Relaxed structures: SrCuO2

In SrCuO2, one Cu atom in 8 was replaced by Ga, Te or Bi. All runs used one cell of 32 atoms, in which the atoms and the lattice relaxed.

Ga substituting for Cu in SrCuO2 (P4/mmm), 1 in 8, relaxed in r2SCAN:
{"group": "I4/mmm", "cell": {"a": 7.858, "c": 13.74}, "sites": [["Cu", "2a", 0, 0, 0], ["Cu", "4c", 0, 0.5, 0], ["Cu", "4d", 0, 0.5, 0.25], ["Cu", "4e", 0, 0, 0.2543], ["Ga", "2b", 0, 0, 0.5], ["O", "8i", 0, 0.2492, 0], ["O", "8j", 0, 0.2438, 0.5], ["O", "16n", 0, 0.25, 0.2522], ["Sr", "16m", 0.2457, 0.2457, 0.1263]]}

Ga substituting for Cu in SrCuO2 (P4/mmm), 1 in 8, relaxed in PBEsol:
{"group": "I4/mmm", "cell": {"a": 7.816, "c": 13.645}, "sites": [["Cu", "2b", 0, 0, 0.5], ["Cu", "4c", 0, 0.5, 0], ["Cu", "4d", 0, 0.5, 0.25], ["Cu", "4e", 0, 0, 0.2451], ["Ga", "2a", 0, 0, 0], ["O", "8i", 0, 0.2459, 0], ["O", "8j", 0, 0.2493, 0.5], ["O", "16n", 0, 0.25, 0.2476], ["Sr", "16m", 0.2456, 0.2456, 0.3737]]}

Ga substituting for Cu in SrCuO2 (P4/mmm), 1 in 8, relaxed in r2SCAN+SOC:
{"group": "I4/mmm", "cell": {"a": 7.858, "c": 13.741}, "sites": [["Cu", "2a", 0, 0, 0], ["Cu", "4c", 0, 0.5, 0], ["Cu", "4d", 0, 0.5, 0.25], ["Cu", "4e", 0, 0, 0.2544], ["Ga", "2b", 0, 0, 0.5], ["O", "8i", 0, 0.2491, 0], ["O", "8j", 0, 0.2439, 0.5], ["O", "16n", 0, 0.25, 0.2523], ["Sr", "16m", 0.2458, 0.2458, 0.1264]]}

Ga substituting for Cu in SrCuO2 (P4/mmm), 1 in 8, relaxed in HSE06:
{"group": "I4/mmm", "cell": {"a": 7.883, "c": 13.715}, "sites": [["Cu", "2a", 0, 0, 0], ["Cu", "4c", 0, 0.5, 0], ["Cu", "4d", 0, 0.5, 0.25], ["Cu", "4e", 0, 0, 0.2537], ["Ga", "2b", 0, 0, 0.5], ["O", "8i", 0, 0.244, 0], ["O", "8j", 0, 0.2419, 0.5], ["O", "16n", 0, 0.2501, 0.252], ["Sr", "16m", 0.2459, 0.2459, 0.1261]]}

Te substituting for Cu in SrCuO2 (P4/mmm), 1 in 8, relaxed in r2SCAN:
{"group": "I4mm", "cell": {"a": 7.928, "c": 13.814}, "sites": [["Cu", "2a", 0, 0, 0.1321], ["Cu", "2a", 0, 0, 0.6183], ["Cu", "2a", 0, 0, 0.8787], ["Cu", "4b", 0, 0.5, 0.1259], ["Cu", "4b", 0, 0.5, 0.3779], ["O", "8d", 0, 0.2491, 0.1284], ["O", "8d", 0, 0.2502, 0.3672], ["O", "8d", 0, 0.2515, 0.8789], ["O", "8d", 0, 0.2533, 0.6233], ["Sr", "8c", 0.2397, 0.2397, 0.0068], ["Sr", "8c", 0.2429, 0.2429, 0.7479], ["Te", "2a", 0, 0, 0.3979]]}

Te substituting for Cu in SrCuO2 (P4/mmm), 1 in 8, relaxed in PBEsol:
{"group": "I4mm", "cell": {"a": 7.886, "c": 13.704}, "sites": [["Cu", "2a", 0, 0, 0.1324], ["Cu", "2a", 0, 0, 0.6161], ["Cu", "2a", 0, 0, 0.8794], ["Cu", "4b", 0, 0.5, 0.1255], ["Cu", "4b", 0, 0.5, 0.3785], ["O", "8d", 0, 0.2491, 0.1286], ["O", "8d", 0, 0.2505, 0.879], ["O", "8d", 0, 0.2532, 0.623], ["O", "8d", 0, 0.2532, 0.3672], ["Sr", "8c", 0.2394, 0.2394, 0.0069], ["Sr", "8c", 0.2426, 0.2426, 0.748], ["Te", "2a", 0, 0, 0.3979]]}

Te substituting for Cu in SrCuO2 (P4/mmm), 1 in 8, relaxed in r2SCAN+SOC:
{"group": "I4mm", "cell": {"a": 7.928, "c": 13.813}, "sites": [["Cu", "2a", 0, 0, 0.132], ["Cu", "2a", 0, 0, 0.6184], ["Cu", "2a", 0, 0, 0.8788], ["Cu", "4b", 0, 0.5, 0.1259], ["Cu", "4b", 0, 0.5, 0.378], ["O", "8d", 0, 0.2491, 0.1284], ["O", "8d", 0, 0.2509, 0.3673], ["O", "8d", 0, 0.2514, 0.8789], ["O", "8d", 0, 0.2533, 0.6233], ["Sr", "8c", 0.2398, 0.2398, 0.0068], ["Sr", "8c", 0.243, 0.243, 0.7479], ["Te", "2a", 0, 0, 0.3975]]}

Te substituting for Cu in SrCuO2 (P4/mmm), 1 in 8, relaxed in HSE06:
{"group": "I4mm", "cell": {"a": 7.958, "c": 13.788}, "sites": [["Cu", "2a", 0, 0, 0.1318], ["Cu", "2a", 0, 0, 0.617], ["Cu", "2a", 0, 0, 0.8779], ["Cu", "4b", 0, 0.5, 0.1258], ["Cu", "4b", 0, 0.5, 0.3775], ["O", "8d", 0, 0.2376, 0.3663], ["O", "8d", 0, 0.2492, 0.8786], ["O", "8d", 0, 0.2518, 0.1278], ["O", "8d", 0, 0.2583, 0.6233], ["Sr", "8c", 0.2381, 0.2381, 0.0074], ["Sr", "8c", 0.243, 0.243, 0.748], ["Te", "2a", 0, 0, 0.4057]]}

Bi substituting for Cu in SrCuO2 (P4/mmm), 1 in 8, relaxed in r2SCAN:
{"group": "I4mm", "cell": {"a": 7.96, "c": 13.801}, "sites": [["Bi", "2a", 0, 0, 0.4097], ["Cu", "2a", 0, 0, 0.13], ["Cu", "2a", 0, 0, 0.6187], ["Cu", "2a", 0, 0, 0.8751], ["Cu", "4b", 0, 0.5, 0.1244], ["Cu", "4b", 0, 0.5, 0.3726], ["O", "8d", 0, 0.2454, 0.8764], ["O", "8d", 0, 0.2486, 0.1261], ["O", "8d", 0, 0.2538, 0.6209], ["O", "8d", 0, 0.262, 0.3646], ["Sr", "8c", 0.2366, 0.2366, 0.0039], ["Sr", "8c", 0.2445, 0.2445, 0.7478]]}

Bi substituting for Cu in SrCuO2 (P4/mmm), 1 in 8, relaxed in PBEsol:
{"group": "I4mm", "cell": {"a": 7.919, "c": 13.696}, "sites": [["Bi", "2a", 0, 0, 0.4103], ["Cu", "2a", 0, 0, 0.1301], ["Cu", "2a", 0, 0, 0.618], ["Cu", "2a", 0, 0, 0.8752], ["Cu", "4b", 0, 0.5, 0.1244], ["Cu", "4b", 0, 0.5, 0.3727], ["O", "8d", 0, 0.2457, 0.8765], ["O", "8d", 0, 0.2487, 0.1263], ["O", "8d", 0, 0.2534, 0.6206], ["O", "8d", 0, 0.263, 0.3644], ["Sr", "8c", 0.2362, 0.2362, 0.004], ["Sr", "8c", 0.2444, 0.2444, 0.7478]]}

Bi substituting for Cu in SrCuO2 (P4/mmm), 1 in 8, relaxed in r2SCAN+SOC:
{"group": "I4mm", "cell": {"a": 7.959, "c": 13.805}, "sites": [["Bi", "2a", 0, 0, 0.4098], ["Cu", "2a", 0, 0, 0.1296], ["Cu", "2a", 0, 0, 0.6192], ["Cu", "2a", 0, 0, 0.875], ["Cu", "4b", 0, 0.5, 0.1245], ["Cu", "4b", 0, 0.5, 0.3727], ["O", "8d", 0, 0.2458, 0.8764], ["O", "8d", 0, 0.2485, 0.1259], ["O", "8d", 0, 0.2537, 0.6212], ["O", "8d", 0, 0.2628, 0.3646], ["Sr", "8c", 0.237, 0.237, 0.0039], ["Sr", "8c", 0.2447, 0.2447, 0.7477]]}
